Relaxed structures from a DFT study of vanadium (V, which isn't a vacancy) on Al's site in Al2O3 (R-3c)

They can include metastable forms and reference structures, such as a clean host or a free molecule. Learned potentials proposed many of the starting structures, and made any amorphous part.

A periodic cell (Al31O48V, charge +2), relaxed in r2SCAN:
80
Lattice="-4.7595 -8.2436 0 -9.5189 0 0 -4.7595 -2.7479 -8.6638" pbc="T T T"
Al -9.557 -8.201 -8.464
Al -7.155 -4.178 -8.465
Al -11.84 -4.112 -8.463
Al -14.275 -8.245 -8.421
O -8.667 -9.65 -7.557
O -13.33 -9.629 -7.585
O -15.947 -8.371 -7.587
O -11.176 -8.374 -7.577
O -8.797 -6.767 -7.59
O -13.551 -6.734 -7.586
O -10.975 -5.486 -7.59
O -6.194 -5.494 -7.576
O -13.539 -4.158 -7.554
O -8.777 -4.239 -7.59
O -6.343 -2.68 -7.56
O -11.18 -2.62 -7.576
Al -11.889 -6.853 -6.743
Al -7.157 -6.873 -6.744
Al -9.504 -2.765 -6.744
V -4.755 -2.748 -6.745
Al -9.517 -5.498 -6.255
Al -16.586 -9.603 -6.228
Al -11.943 -9.567 -6.228
Al -14.297 -5.563 -6.227
O -14.971 -9.733 -5.411
O -10.267 -9.742 -5.402
O -7.88 -8.155 -5.436
O -12.641 -8.105 -5.411
O -15.216 -6.9 -5.412
O -10.444 -6.871 -5.421
O -12.636 -5.586 -5.434
O -7.863 -5.614 -5.421
O -10.242 -4.006 -5.422
O -5.468 -4.023 -5.405
O -8.034 -2.752 -5.437
O -12.817 -2.726 -5.408
Al -9.51 -8.221 -4.562
Al -11.879 -4.14 -4.561
Al -7.16 -4.13 -4.563
Al -14.275 -8.245 -4.549
Al -11.899 -6.872 -4.088
Al -7.134 -6.873 -4.087
Al -9.517 -2.746 -4.086
Al -4.76 -2.749 -4.016
O -10.97 -8.246 -3.257
O -8.779 -6.985 -3.251
O -11.172 -5.393 -3.25
O -6.41 -5.381 -3.257
O -8.598 -4.116 -3.25
O -3.835 -4.131 -3.251
O -11.171 -2.865 -3.257
O -4.019 -1.261 -3.25
O -6.214 -8.248 -3.244
O -13.549 -6.982 -3.244
O -6.417 -2.859 -3.247
O -8.786 -1.263 -3.243
Al -9.516 -5.498 -2.423
Al -4.766 -5.505 -2.424
Al -7.139 -1.364 -2.422
Al -2.365 -1.379 -2.423
Al -14.276 -8.244 -1.92
Al -9.501 -8.247 -1.928
Al -11.906 -4.137 -1.927
Al -7.144 -4.107 -1.927
O -7.846 -8.361 -1.068
O -12.625 -8.342 -1.063
O -10.215 -6.764 -1.089
O -5.499 -6.766 -1.064
O -12.832 -5.513 -1.067
O -8.07 -5.469 -1.088
O -10.264 -4.259 -1.088
O -5.494 -4.229 -1.094
O -7.874 -2.618 -1.066
O -3.107 -2.648 -1.094
O -10.426 -1.382 -1.064
O -5.67 -1.371 -1.093
Al -11.845 -6.862 -0.29
Al -7.169 -6.832 -0.288
Al -9.536 -2.797 -0.288
Al -4.757 -2.749 -0.249

A periodic cell (Al31O48V, atomic moments summing to 1.9 μB), relaxed in r2SCAN:
80
Lattice="-4.7595 -8.2436 0 -9.5189 0 0 -4.7595 -2.7479 -8.6638" pbc="T T T"
Al -14.276 -8.245 -8.425
Al -9.521 -8.222 -8.435
Al -11.874 -4.13 -8.436
Al -7.153 -4.139 -8.436
O -13.372 -9.612 -7.581
O -8.541 -9.533 -7.612
O -11.166 -8.36 -7.58
O -15.91 -8.343 -7.581
O -13.544 -6.78 -7.581
O -8.784 -6.748 -7.586
O -10.967 -5.506 -7.586
O -6.212 -5.494 -7.58
O -13.497 -4.323 -7.612
O -8.797 -4.236 -7.585
O -11.172 -2.635 -7.581
O -6.507 -2.635 -7.611
V -4.757 -2.751 -6.765
Al -11.895 -6.873 -6.74
Al -7.135 -6.87 -6.741
Al -9.518 -2.749 -6.741
Al -16.641 -9.605 -6.258
Al -11.915 -9.611 -6.257
Al -14.272 -5.516 -6.258
Al -9.517 -5.496 -6.259
O -14.999 -9.731 -5.412
O -10.282 -9.705 -5.371
O -12.63 -8.13 -5.411
O -7.868 -8.131 -5.414
O -15.2 -6.876 -5.412
O -10.439 -6.869 -5.415
O -12.622 -5.61 -5.414
O -7.867 -5.611 -5.415
O -5.491 -4.057 -5.371
O -10.244 -4.012 -5.416
O -8.061 -2.752 -5.415
O -12.78 -2.731 -5.373
Al -14.277 -8.245 -4.57
Al -9.516 -8.233 -4.565
Al -11.887 -4.131 -4.565
Al -7.149 -4.128 -4.565
Al -11.898 -6.872 -4.092
Al -7.135 -6.872 -4.091
Al -9.517 -2.748 -4.091
Al -4.758 -2.749 -4.071
O -8.788 -6.979 -3.253
O -11.165 -5.386 -3.253
O -8.597 -4.125 -3.252
O -10.979 -8.238 -3.239
O -6.214 -8.245 -3.248
O -13.547 -6.983 -3.248
O -6.413 -5.391 -3.24
O -3.833 -4.122 -3.246
O -11.16 -2.86 -3.24
O -6.408 -2.864 -3.246
O -8.789 -1.262 -3.248
O -4.03 -1.261 -3.246
Al -9.517 -5.497 -2.409
Al -4.755 -5.499 -2.41
Al -7.14 -1.377 -2.41
Al -2.377 -1.372 -2.409
Al -14.276 -8.244 -1.922
Al -9.52 -8.244 -1.929
Al -11.894 -4.12 -1.929
Al -7.135 -4.126 -1.929
O -12.624 -8.357 -1.078
O -7.874 -8.358 -1.098
O -10.244 -6.759 -1.088
O -5.488 -6.76 -1.078
O -12.815 -5.489 -1.1
O -8.06 -5.496 -1.088
O -10.245 -4.238 -1.088
O -5.485 -4.234 -1.086
O -7.861 -2.646 -1.099
O -3.109 -2.64 -1.086
O -10.437 -1.376 -1.078
O -5.677 -1.376 -1.087
Al -11.889 -6.857 -0.251
Al -7.153 -6.871 -0.251
Al -9.508 -2.764 -0.25
Al -4.757 -2.749 -0.242

A periodic cell (Al31O48V, charge -2), relaxed in r2SCAN:
80
Lattice="-4.7595 -8.2436 0 -9.5189 0 0 -4.7595 -2.7479 -8.6638" pbc="T T T"
Al -14.279 -8.243 -8.429
Al -9.526 -8.249 -8.431
Al -11.902 -4.129 -8.44
Al -7.129 -4.115 -8.417
O -8.477 -9.456 -7.675
O -13.484 -4.404 -7.663
O -13.408 -9.595 -7.593
O -15.884 -8.324 -7.593
O -11.182 -8.334 -7.602
O -13.546 -6.806 -7.597
O -8.786 -6.744 -7.598
O -10.967 -5.508 -7.601
O -6.226 -5.507 -7.598
O -8.808 -4.235 -7.597
O -11.174 -2.648 -7.593
O -6.593 -2.609 -7.641
Al -11.915 -6.868 -6.752
Al -7.127 -6.88 -6.752
Al -9.522 -2.732 -6.749
V -4.708 -2.742 -6.667
Al -16.722 -9.637 -6.277
Al -11.859 -9.628 -6.294
Al -9.519 -5.496 -6.28
Al -14.274 -5.442 -6.287
O -15.009 -9.727 -5.426
O -12.636 -8.128 -5.429
O -7.873 -8.121 -5.421
O -15.201 -6.877 -5.427
O -10.442 -6.854 -5.423
O -12.618 -5.614 -5.421
O -7.882 -5.617 -5.422
O -10.231 -4.021 -5.42
O -8.067 -2.748 -5.421
O -10.355 -9.615 -5.298
O -5.534 -4.161 -5.299
O -12.651 -2.723 -5.271
Al -14.281 -8.245 -4.596
Al -9.525 -8.224 -4.567
Al -11.872 -4.139 -4.56
Al -7.156 -4.137 -4.57
Al -4.759 -2.753 -4.205
Al -11.909 -6.874 -4.112
Al -7.134 -6.876 -4.112
Al -9.516 -2.738 -4.112
O -6.216 -8.248 -3.262
O -13.555 -6.981 -3.262
O -8.795 -6.972 -3.267
O -11.158 -5.388 -3.267
O -8.603 -4.133 -3.27
O -3.823 -4.118 -3.253
O -6.411 -2.874 -3.259
O -8.789 -1.256 -3.263
O -4.042 -1.254 -3.256
O -10.994 -8.207 -3.214
O -6.434 -5.418 -3.214
O -11.121 -2.864 -3.203
Al -9.518 -5.498 -2.411
Al -4.748 -5.486 -2.424
Al -7.135 -1.389 -2.429
Al -2.393 -1.371 -2.42
Al -14.278 -8.243 -1.909
Al -9.534 -8.249 -1.945
Al -11.894 -4.104 -1.943
Al -7.127 -4.137 -1.947
O -12.621 -8.364 -1.097
O -7.892 -8.354 -1.139
O -10.253 -6.755 -1.099
O -5.487 -6.755 -1.092
O -12.804 -5.474 -1.147
O -8.065 -5.504 -1.1
O -10.238 -4.237 -1.101
O -5.482 -4.233 -1.094
O -7.857 -2.663 -1.145
O -3.11 -2.631 -1.088
O -10.446 -1.372 -1.089
O -5.683 -1.383 -1.094
Al -11.904 -6.841 -0.253
Al -9.495 -2.758 -0.254
Al -7.159 -6.892 -0.247
Al -4.756 -2.75 -0.248

A periodic cell (Al31O48V, charge -2, atomic moments summing to 3.3 μB), relaxed in r2SCAN:
80
Lattice="-4.7595 -8.2436 0 -9.5189 0 0 -4.7595 -2.7479 -8.6638" pbc="T T T"
Al -14.275 -8.246 -8.425
Al -9.514 -8.233 -8.426
Al -11.887 -4.132 -8.427
Al -7.147 -4.127 -8.426
O -13.393 -9.602 -7.581
O -8.49 -9.48 -7.634
O -11.165 -8.355 -7.583
O -15.89 -8.33 -7.581
O -13.543 -6.803 -7.581
O -8.781 -6.741 -7.586
O -10.963 -5.511 -7.586
O -6.217 -5.496 -7.582
O -13.478 -4.395 -7.633
O -8.804 -4.236 -7.586
O -11.168 -2.639 -7.584
O -6.579 -2.616 -7.634
V -4.761 -2.75 -6.75
Al -11.901 -6.878 -6.743
Al -7.128 -6.872 -6.743
Al -9.52 -2.742 -6.743
Al -16.669 -9.618 -6.267
Al -11.89 -9.629 -6.264
Al -14.269 -5.486 -6.265
Al -9.517 -5.496 -6.261
O -15.004 -9.729 -5.413
O -12.629 -8.133 -5.412
O -7.865 -8.125 -5.411
O -15.197 -6.874 -5.412
O -10.438 -6.865 -5.414
O -12.617 -5.616 -5.411
O -7.871 -5.613 -5.413
O -10.241 -4.015 -5.414
O -8.068 -2.753 -5.411
O -10.309 -9.676 -5.328
O -5.502 -4.095 -5.328
O -12.742 -2.724 -5.336
Al -14.276 -8.245 -4.576
Al -9.519 -8.234 -4.565
Al -11.888 -4.125 -4.567
Al -7.145 -4.13 -4.565
Al -11.9 -6.872 -4.093
Al -7.134 -6.874 -4.093
Al -9.516 -2.746 -4.093
Al -4.758 -2.75 -4.122
O -8.792 -6.978 -3.257
O -11.162 -5.382 -3.257
O -8.597 -4.129 -3.257
O -10.985 -8.226 -3.224
O -6.214 -8.246 -3.249
O -13.549 -6.982 -3.249
O -6.42 -5.403 -3.224
O -3.828 -4.117 -3.244
O -11.149 -2.86 -3.227
O -6.407 -2.87 -3.243
O -8.788 -1.261 -3.25
O -4.035 -1.26 -3.244
Al -9.517 -5.497 -2.411
Al -4.749 -5.493 -2.411
Al -7.138 -1.385 -2.411
Al -2.385 -1.37 -2.41
Al -14.276 -8.245 -1.91
Al -9.529 -8.246 -1.931
Al -11.891 -4.111 -1.931
Al -7.129 -4.133 -1.931
O -12.623 -8.361 -1.078
O -7.886 -8.357 -1.118
O -10.247 -6.755 -1.091
O -5.483 -6.757 -1.077
O -12.807 -5.479 -1.119
O -8.062 -5.502 -1.09
O -10.24 -4.237 -1.092
O -5.481 -4.235 -1.084
O -7.856 -2.656 -1.119
O -3.108 -2.635 -1.083
O -10.441 -1.375 -1.078
O -5.68 -1.379 -1.084
Al -7.157 -6.882 -0.247
Al -11.895 -6.848 -0.248
Al -9.497 -2.762 -0.247
Al -4.757 -2.749 -0.242

A periodic cell (Al31O48V, charge -1, atomic moments summing to 2.7 μB), relaxed in r2SCAN:
80
Lattice="-4.7595 -8.2436 0 -9.5189 0 0 -4.7595 -2.7479 -8.6638" pbc="T T T"
Al -14.276 -8.245 -8.423
Al -9.513 -8.233 -8.428
Al -11.887 -4.132 -8.428
Al -7.149 -4.126 -8.427
O -13.393 -9.602 -7.58
O -8.492 -9.481 -7.634
O -11.164 -8.353 -7.584
O -15.893 -8.33 -7.58
O -13.542 -6.801 -7.58
O -8.78 -6.742 -7.587
O -10.965 -5.512 -7.587
O -6.218 -5.496 -7.584
O -13.479 -4.393 -7.634
O -8.805 -4.235 -7.586
O -11.167 -2.64 -7.585
O -6.579 -2.617 -7.635
Al -11.901 -6.878 -6.741
Al -7.129 -6.871 -6.741
V -4.756 -2.75 -6.749
Al -9.52 -2.742 -6.741
Al -16.669 -9.618 -6.267
Al -11.89 -9.631 -6.267
Al -14.269 -5.486 -6.267
Al -9.517 -5.497 -6.264
O -15.004 -9.728 -5.412
O -12.629 -8.135 -5.412
O -7.866 -8.125 -5.41
O -15.196 -6.873 -5.412
O -10.437 -6.864 -5.413
O -12.617 -5.615 -5.409
O -7.872 -5.612 -5.413
O -10.241 -4.017 -5.414
O -8.067 -2.753 -5.409
O -10.307 -9.677 -5.331
O -5.502 -4.093 -5.331
O -12.74 -2.723 -5.331
Al -14.276 -8.245 -4.576
Al -9.52 -8.235 -4.565
Al -11.886 -4.125 -4.564
Al -7.144 -4.131 -4.564
Al -11.9 -6.872 -4.095
Al -7.134 -6.874 -4.095
Al -9.515 -2.746 -4.096
Al -4.757 -2.75 -4.122
O -8.791 -6.977 -3.257
O -11.161 -5.384 -3.257
O -8.597 -4.129 -3.257
O -10.985 -8.227 -3.224
O -6.215 -8.246 -3.249
O -13.548 -6.982 -3.249
O -6.418 -5.403 -3.225
O -3.828 -4.119 -3.243
O -11.145 -2.86 -3.224
O -6.407 -2.868 -3.244
O -8.787 -1.262 -3.249
O -4.035 -1.259 -3.244
Al -9.516 -5.497 -2.409
Al -4.75 -5.494 -2.409
Al -7.137 -1.384 -2.409
Al -2.384 -1.371 -2.409
Al -14.276 -8.245 -1.913
Al -9.529 -8.246 -1.932
Al -11.891 -4.112 -1.932
Al -7.13 -4.133 -1.933
O -12.625 -8.36 -1.078
O -7.886 -8.355 -1.118
O -10.248 -6.756 -1.091
O -5.485 -6.76 -1.079
O -12.806 -5.48 -1.118
O -8.062 -5.5 -1.091
O -10.24 -4.237 -1.091
O -5.482 -4.234 -1.085
O -7.858 -2.657 -1.119
O -3.11 -2.636 -1.085
O -10.44 -1.374 -1.079
O -5.679 -1.379 -1.085
Al -7.157 -6.88 -0.246
Al -11.895 -6.849 -0.245
Al -9.499 -2.762 -0.245
Al -4.757 -2.749 -0.241

A periodic cell (Al31O48V, charge +1, atomic moments summing to 0.9 μB), relaxed in r2SCAN:
80
Lattice="-4.7595 -8.2436 0 -9.5189 0 0 -4.7595 -2.7479 -8.6638" pbc="T T T"
Al -11.85 -4.117 -8.464
Al -14.272 -8.246 -8.429
Al -9.538 -8.22 -8.449
Al -7.154 -4.146 -8.443
O -13.356 -9.618 -7.583
O -8.596 -9.579 -7.582
O -15.924 -8.352 -7.589
O -11.173 -8.361 -7.579
O -8.795 -6.757 -7.589
O -13.552 -6.742 -7.587
O -10.979 -5.49 -7.59
O -6.203 -5.493 -7.578
O -13.535 -4.21 -7.587
O -8.793 -4.237 -7.589
O -11.176 -2.628 -7.585
O -6.437 -2.643 -7.601
Al -11.893 -6.863 -6.745
Al -7.151 -6.871 -6.744
Al -9.515 -2.757 -6.742
V -4.735 -2.768 -6.747
Al -16.616 -9.595 -6.256
Al -11.929 -9.6 -6.258
Al -9.521 -5.498 -6.26
Al -14.297 -5.552 -6.231
O -14.993 -9.733 -5.415
O -10.263 -9.743 -5.404
O -12.634 -8.124 -5.418
O -7.874 -8.14 -5.424
O -15.212 -6.893 -5.41
O -10.443 -6.873 -5.421
O -12.635 -5.597 -5.429
O -7.869 -5.615 -5.421
O -10.248 -4.011 -5.42
O -5.487 -4.045 -5.383
O -8.055 -2.752 -5.423
O -12.797 -2.722 -5.395
Al -14.277 -8.252 -4.562
Al -9.512 -8.231 -4.566
Al -11.884 -4.138 -4.561
Al -7.163 -4.131 -4.564
Al -11.9 -6.875 -4.095
Al -7.138 -6.876 -4.088
Al -9.52 -2.748 -4.091
Al -4.764 -2.759 -4.039
O -10.975 -8.249 -3.258
O -13.549 -6.986 -3.253
O -8.787 -6.985 -3.254
O -11.17 -5.393 -3.255
O -6.414 -5.387 -3.251
O -8.601 -4.121 -3.25
O -11.169 -2.864 -3.252
O -4.028 -1.266 -3.254
O -6.215 -8.249 -3.248
O -3.835 -4.13 -3.249
O -6.416 -2.865 -3.247
O -8.788 -1.264 -3.248
Al -9.518 -5.502 -2.416
Al -4.763 -5.507 -2.417
Al -7.141 -1.373 -2.422
Al -2.374 -1.378 -2.415
Al -14.278 -8.247 -1.924
Al -9.513 -8.246 -1.933
Al -11.904 -4.131 -1.93
Al -7.142 -4.121 -1.926
O -7.865 -8.363 -1.089
O -12.622 -8.35 -1.077
O -10.236 -6.764 -1.093
O -5.49 -6.761 -1.082
O -12.824 -5.501 -1.085
O -8.063 -5.49 -1.085
O -10.256 -4.25 -1.093
O -5.491 -4.233 -1.09
O -7.873 -2.63 -1.078
O -3.106 -2.644 -1.089
O -10.433 -1.382 -1.076
O -5.674 -1.377 -1.093
Al -11.871 -6.857 -0.269
Al -7.15 -6.864 -0.263
Al -9.534 -2.784 -0.277
Al -4.754 -2.753 -0.247

A periodic cell (Al75O114V, charge +2), relaxed in r2SCAN:
190
Lattice="7.1392 9.6176 4.3319 11.8987 -1.3739 -4.3319 -4.7595 10.9915 -4.3319" pbc="T T T"
O 7.885 8.213 -7.558
O 5.55 9.675 -7.558
O 7.983 10.967 -7.558
V 7.14 9.618 -6.753
Al 7.122 6.8 -6.23
Al 4.708 11.043 -6.23
Al 9.59 11.013 -6.23
O 8.782 4.25 -5.425
O 6.208 5.477 -5.409
O 10.968 5.508 -5.421
O 4.04 6.761 -5.423
O 8.778 6.782 -5.434
O 6.431 8.342 -5.406
O 1.666 8.358 -5.421
O 11.165 8.363 -5.423
O 3.863 9.618 -5.434
O 8.599 9.643 -5.407
O 1.669 10.88 -5.425
O 6.389 10.87 -5.406
O 11.192 10.882 -5.409
O 4.019 12.496 -5.409
O 8.777 12.456 -5.435
O 6.215 13.732 -5.423
O 10.967 13.725 -5.425
O 8.785 14.989 -5.421
Al 7.139 4.111 -4.564
Al 11.898 4.142 -4.581
Al 0.018 8.236 -4.581
Al 4.734 8.238 -4.551
Al 9.538 8.225 -4.551
Al 2.37 12.373 -4.564
Al 7.148 12.392 -4.551
Al 11.91 12.372 -4.564
Al 9.504 16.477 -4.581
Al 11.856 1.429 -4.139
Al 4.755 5.49 -4.085
Al 9.515 5.49 -4.092
Al -2.311 9.629 -4.14
Al 2.376 9.626 -4.092
Al 11.908 9.617 -4.085
Al 4.757 13.748 -4.085
Al 9.528 13.74 -4.092
Al 11.874 17.798 -4.139
Al 7.139 9.618 -4.014
O 8.093 -0.015 -3.26
O 12.618 2.849 -3.256
O 7.871 2.855 -3.251
O 10.44 4.118 -3.258
O 3.107 5.386 -3.25
O 7.867 5.385 -3.255
O 12.625 5.38 -3.253
O 0.727 6.987 -3.253
O 5.491 6.987 -3.258
O 10.245 6.978 -3.254
O 3.3 8.25 -3.254
O 8.062 8.241 -3.251
O -1.461 8.259 -3.256
O 0.726 9.511 -3.258
O 5.485 9.508 -3.251
O 10.243 9.506 -3.259
O 3.11 11.105 -3.255
O 7.872 11.106 -3.251
O 0.917 12.367 -3.251
O 5.685 12.362 -3.258
O 10.442 12.366 -3.255
O -1.68 13.61 -3.26
O 7.874 13.628 -3.254
O 12.631 13.633 -3.251
O 5.491 15.227 -3.25
O 10.254 15.227 -3.258
O 15.006 15.261 -3.26
O 8.068 16.488 -3.253
O 10.263 17.747 -3.256
O 10.241 1.239 -3.246
O 5.683 4.122 -3.247
O 12.821 8.243 -3.25
O -1.667 11.123 -3.246
O 12.629 11.105 -3.247
O 3.108 13.629 -3.247
O 12.846 16.494 -3.246
Al 4.764 2.751 -2.413
Al 9.515 2.764 -2.405
Al 14.266 2.754 -2.415
Al -2.368 6.879 -2.415
Al 2.378 6.871 -2.409
Al 7.138 6.862 -2.401
Al 11.9 6.868 -2.409
Al 0.016 10.989 -2.405
Al 4.754 10.998 -2.401
Al 9.528 10.995 -2.401
Al 14.275 10.995 -2.413
Al 2.38 15.11 -2.413
Al 7.141 15.116 -2.409
Al 11.888 15.103 -2.404
Al 9.521 19.222 -2.415
Al 4.782 -0.003 -1.945
Al 2.378 4.126 -1.929
Al 7.138 4.124 -1.921
Al 11.893 4.124 -1.929
Al 0.005 8.249 -1.929
Al 4.757 8.243 -1.913
Al 9.522 8.242 -1.913
Al 14.277 8.241 -1.929
Al 2.382 12.367 -1.921
Al 7.14 12.37 -1.913
Al 11.899 12.365 -1.921
Al 16.651 12.387 -1.944
Al -0.013 16.471 -1.945
Al 4.764 16.488 -1.929
Al 9.521 16.482 -1.929
O 4.055 1.481 -1.095
O 1.445 2.735 -1.069
O 6.218 2.751 -1.083
O -0.738 4.019 -1.093
O 4.023 4.003 -1.079
O 8.792 4.015 -1.085
O 1.646 5.607 -1.087
O 6.409 5.609 -1.085
O 11.17 5.608 -1.086
O 15.928 5.596 -1.092
O 3.836 6.869 -1.086
O 8.596 6.871 -1.082
O 13.36 6.866 -1.087
O 1.651 8.134 -1.086
O 6.411 8.134 -1.085
O 11.173 8.132 -1.086
O 15.948 8.128 -1.069
O 4.032 9.731 -1.082
O 8.79 9.729 -1.085
O 13.561 9.727 -1.079
O 1.461 10.989 -1.085
O 6.219 10.992 -1.085
O 10.978 10.99 -1.085
O 15.729 11.015 -1.094
O 4.033 12.257 -1.085
O 8.791 12.253 -1.082
O 13.547 12.254 -1.083
O 1.654 13.85 -1.083
O 6.411 13.854 -1.086
O 11.166 13.851 -1.085
O 3.835 15.125 -1.08
O 8.598 15.114 -1.086
O 1.635 16.359 -1.094
O 6.413 16.382 -1.087
O 4.026 17.992 -1.069
O 6.229 19.24 -1.093
Al 2.436 1.386 -0.295
Al 4.757 5.495 -0.251
Al 11.903 9.617 -0.25
Al 16.622 9.66 -0.294
Al 4.76 13.744 -0.251
Al 2.363 17.809 -0.295
Al 9.52 5.498 -0.243
Al 2.382 9.617 -0.243
Al 7.14 9.618 -0.245
Al 9.518 13.74 -0.243
Al 4.768 2.754 0.236
Al 2.378 6.87 0.236
Al 7.14 6.868 0.239
Al 11.901 6.868 0.236
Al 4.758 10.993 0.239
Al 9.522 10.994 0.239
Al 14.27 10.997 0.237
Al 2.381 15.104 0.237
Al 7.141 15.116 0.236
O 5.483 4.23 1.08
O 3.297 5.492 1.077
O 8.061 5.501 1.089
O 5.489 6.756 1.082
O 10.249 6.759 1.083
O 3.109 8.355 1.083
O 7.867 8.357 1.089
O 12.635 8.353 1.076
O 5.684 9.619 1.089
O 10.444 9.62 1.082
O 3.113 10.879 1.089
O 7.868 10.879 1.089
O 12.634 10.878 1.08
O 5.486 12.479 1.082
O 10.245 12.475 1.089
O 3.302 13.747 1.08
O 8.061 13.741 1.084
O 5.487 15.01 1.076
Al 4.758 8.24 1.899
Al 9.524 8.245 1.898
Al 7.136 12.37 1.899
Al 7.14 9.618 2.396
O 6.23 8.237 3.268
O 8.791 9.521 3.268
O 6.399 11.097 3.268

A periodic cell (Al75O114V, atomic moments summing to 1.9 μB), relaxed in r2SCAN:
190
Lattice="7.1392 9.6176 4.3319 11.8987 -1.3739 -4.3319 -4.7595 10.9915 -4.3319" pbc="T T T"
O 7.914 8.048 -7.609
O 5.393 9.731 -7.608
O 8.112 11.074 -7.61
V 7.139 9.617 -6.76
Al 7.141 6.85 -6.255
Al 4.741 11.001 -6.255
Al 9.535 11.003 -6.256
O 8.79 4.231 -5.414
O 6.214 5.488 -5.414
O 10.978 5.497 -5.417
O 4.028 6.757 -5.414
O 8.793 6.757 -5.415
O 6.406 8.314 -5.371
O 1.651 8.354 -5.417
O 11.173 8.354 -5.414
O 3.835 9.616 -5.415
O 8.633 9.634 -5.372
O 1.649 10.881 -5.414
O 6.377 10.904 -5.372
O 11.178 10.882 -5.414
O 4.025 12.484 -5.413
O 8.79 12.48 -5.415
O 6.217 13.743 -5.414
O 10.978 13.741 -5.414
O 8.789 15.003 -5.417
Al 7.14 4.12 -4.572
Al 11.9 4.13 -4.575
Al 0.006 8.239 -4.575
Al 4.749 8.239 -4.562
Al 9.528 8.238 -4.562
Al 2.378 12.366 -4.571
Al 7.14 12.377 -4.562
Al 11.9 12.367 -4.572
Al 9.512 16.485 -4.574
Al 11.894 1.398 -4.103
Al 4.759 5.494 -4.09
Al 9.518 5.494 -4.093
Al -2.356 9.611 -4.104
Al 2.379 9.62 -4.093
Al 7.139 9.618 -4.066
Al 11.9 9.618 -4.09
Al 4.759 13.741 -4.09
Al 9.521 13.739 -4.093
Al 11.88 17.844 -4.103
O 12.629 2.873 -3.254
O 10.44 4.123 -3.25
O 12.627 5.389 -3.251
O 0.733 6.979 -3.251
O -1.447 8.236 -3.254
O 0.73 9.507 -3.25
O 10.248 15.224 -3.25
O 8.057 16.485 -3.251
O 10.236 17.744 -3.254
O 8.039 0.015 -3.245
O 10.248 1.262 -3.246
O 7.867 2.862 -3.249
O 5.682 4.122 -3.249
O 3.109 5.386 -3.249
O 7.867 5.386 -3.249
O 5.481 6.976 -3.237
O 10.248 6.978 -3.248
O 3.299 8.246 -3.248
O 8.064 8.243 -3.239
O 12.82 8.243 -3.249
O 5.486 9.505 -3.239
O 10.256 9.503 -3.238
O -1.651 11.104 -3.246
O 3.111 11.103 -3.249
O 7.868 11.106 -3.239
O 12.628 11.103 -3.249
O 0.925 12.366 -3.249
O 5.68 12.375 -3.237
O 10.44 12.364 -3.249
O -1.626 13.641 -3.245
O 3.108 13.628 -3.249
O 7.871 13.63 -3.248
O 12.626 13.626 -3.249
O 5.49 15.225 -3.249
O 15.006 15.197 -3.245
O 12.821 16.488 -3.246
Al 4.759 2.751 -2.407
Al 9.518 2.75 -2.407
Al 14.28 2.752 -2.409
Al -2.377 6.867 -2.41
Al 2.38 6.87 -2.407
Al 7.137 6.869 -2.404
Al 11.898 6.87 -2.407
Al 0.002 10.991 -2.407
Al 4.76 10.994 -2.403
Al 9.521 10.991 -2.404
Al 14.277 10.99 -2.407
Al 2.382 15.113 -2.407
Al 7.14 15.113 -2.407
Al 11.898 15.112 -2.407
Al 9.515 19.235 -2.409
Al 4.76 0.002 -1.927
Al 2.382 4.127 -1.93
Al 7.14 4.123 -1.925
Al 11.898 4.124 -1.929
Al 0.002 8.243 -1.929
Al 4.759 8.244 -1.92
Al 9.519 8.243 -1.92
Al 14.273 8.243 -1.93
Al 2.381 12.365 -1.925
Al 7.14 12.366 -1.92
Al 11.898 12.365 -1.925
Al 16.657 12.366 -1.927
Al 0.001 16.486 -1.927
Al 4.763 16.483 -1.93
Al 9.518 16.486 -1.929
O 4.035 1.488 -1.084
O 1.462 2.759 -1.098
O 6.218 2.75 -1.082
O -0.729 4.016 -1.085
O 4.033 4.014 -1.085
O 8.79 4.012 -1.084
O 1.651 5.611 -1.085
O 6.411 5.607 -1.081
O 11.169 5.607 -1.085
O 15.925 5.604 -1.085
O 3.837 6.871 -1.081
O 8.597 6.869 -1.081
O 13.354 6.869 -1.085
O 1.651 8.134 -1.085
O 6.41 8.133 -1.079
O 11.169 8.131 -1.081
O 15.919 8.13 -1.097
O 4.03 9.73 -1.08
O 8.79 9.729 -1.079
O 13.546 9.729 -1.085
O 1.459 10.991 -1.084
O 6.218 10.992 -1.079
O 10.977 10.992 -1.081
O 15.732 10.994 -1.084
O 4.03 12.254 -1.081
O 8.791 12.255 -1.08
O 13.547 12.254 -1.082
O 1.652 13.85 -1.082
O 6.412 13.851 -1.081
O 11.169 13.85 -1.083
O 3.839 15.11 -1.085
O 8.598 15.113 -1.086
O 1.651 16.371 -1.084
O 6.413 16.374 -1.085
O 4.038 17.965 -1.097
O 6.222 19.233 -1.085
Al 2.389 1.389 -0.247
Al 4.76 5.498 -0.241
Al 9.52 5.496 -0.242
Al 2.379 9.617 -0.242
Al 7.139 9.618 -0.238
Al 11.897 9.617 -0.241
Al 16.64 9.619 -0.247
Al 4.761 13.738 -0.241
Al 9.519 13.74 -0.242
Al 2.388 17.845 -0.247
Al 4.769 2.753 0.241
Al 2.379 6.871 0.239
Al 7.14 6.869 0.242
Al 11.898 6.869 0.239
Al 4.759 10.992 0.243
Al 9.52 10.993 0.242
Al 14.27 10.997 0.241
Al 2.379 15.103 0.241
Al 7.141 15.113 0.239
O 5.493 4.238 1.082
O 3.303 5.499 1.082
O 8.062 5.494 1.081
O 5.489 6.761 1.085
O 10.25 6.757 1.078
O 3.107 8.354 1.079
O 7.868 8.355 1.084
O 12.625 8.355 1.082
O 5.682 9.618 1.084
O 10.439 9.617 1.085
O 3.107 10.88 1.081
O 7.869 10.88 1.084
O 12.622 10.882 1.082
O 5.49 12.476 1.085
O 10.249 12.479 1.081
O 3.303 13.733 1.082
O 8.061 13.742 1.079
O 5.491 15 1.082
Al 4.757 8.246 1.922
Al 9.519 8.24 1.922
Al 7.143 12.367 1.922
Al 7.139 9.618 2.407
O 6.219 8.243 3.255
O 8.79 9.508 3.255
O 6.409 11.103 3.255
